Relaxed structures: KI

In KI, a fraction x of the I atoms was replaced by Cl. Every composition used one cell of 8 atoms with 4 of these sites, and the atoms and the lattice relaxed.

KI (Fm-3m), relaxed in PBE+D3(BJ) (ABINIT):
{"group": "Fm-3m", "cell": {"a": 7.012}, "sites": [["I", "4b", 0, 0, 0.5], ["K", "4a", 0, 0, 0]]}

KI (Fm-3m), relaxed in PBE+SOC (SIESTA):
{"group": "Fm-3m", "cell": {"a": 7.161}, "sites": [["I", "4b", 0, 0, 0.5], ["K", "4a", 0, 0, 0]]}

K4I3Cl (Pm-3m), relaxed in PBE+D3(BJ) (ABINIT):
{"group": "Pm-3m", "cell": {"a": 6.881}, "sites": [["Cl", "1b", 0.5, 0.5, 0.5], ["I", "3d", 0, 0, 0.5], ["K", "1a", 0, 0, 0], ["K", "3c", 0, 0.5, 0.5]]}

K4I3Cl (Pm-3m), relaxed in PBE+SOC (SIESTA):
{"group": "Pm-3m", "cell": {"a": 7.01}, "sites": [["Cl", "1b", 0.5, 0.5, 0.5], ["I", "3d", 0, 0, 0.5], ["K", "1a", 0, 0, 0], ["K", "3c", 0, 0.5, 0.5]]}

K2ICl (P4/mmm), relaxed in PBE+D3(BJ) (ABINIT):
{"group": "P4/mmm", "cell": {"a": 4.746, "c": 6.711}, "sites": [["Cl", "1c", 0.5, 0.5, 0], ["I", "1b", 0, 0, 0.5], ["K", "1a", 0, 0, 0], ["K", "1d", 0.5, 0.5, 0.5]]}

K2ICl (P4/mmm), relaxed in r2SCAN (GPAW):
{"group": "P4/mmm", "cell": {"a": 4.767, "c": 6.737}, "sites": [["Cl", "1c", 0.5, 0.5, 0], ["I", "1b", 0, 0, 0.5], ["K", "1a", 0, 0, 0], ["K", "1d", 0.5, 0.5, 0.5]]}

K2ICl (P4/mmm), relaxed in PBE+SOC (SIESTA):
{"group": "P4/mmm", "cell": {"a": 4.834, "c": 6.838}, "sites": [["Cl", "1c", 0.5, 0.5, 0], ["I", "1b", 0, 0, 0.5], ["K", "1a", 0, 0, 0], ["K", "1d", 0.5, 0.5, 0.5]]}

K4ICl3 (Pm-3m), relaxed in PBE+D3(BJ) (ABINIT):
{"group": "Pm-3m", "cell": {"a": 6.508}, "sites": [["Cl", "3d", 0, 0, 0.5], ["I", "1b", 0.5, 0.5, 0.5], ["K", "1a", 0, 0, 0], ["K", "3c", 0, 0.5, 0.5]]}

K4ICl3 (Pm-3m), relaxed in PBE+SOC (SIESTA):
{"group": "Pm-3m", "cell": {"a": 6.636}, "sites": [["Cl", "3d", 0, 0, 0.5], ["I", "1b", 0.5, 0.5, 0.5], ["K", "1a", 0, 0, 0], ["K", "3c", 0, 0.5, 0.5]]}

KCl (Fm-3m), relaxed in PBE+D3(BJ) (ABINIT):
{"group": "Fm-3m", "cell": {"a": 6.28}, "sites": [["Cl", "4b", 0, 0, 0.5], ["K", "4a", 0, 0, 0]]}

KCl (Fm-3m), relaxed in PBE+SOC (SIESTA):
{"group": "Fm-3m", "cell": {"a": 6.381}, "sites": [["Cl", "4b", 0, 0, 0.5], ["K", "4a", 0, 0, 0]]}
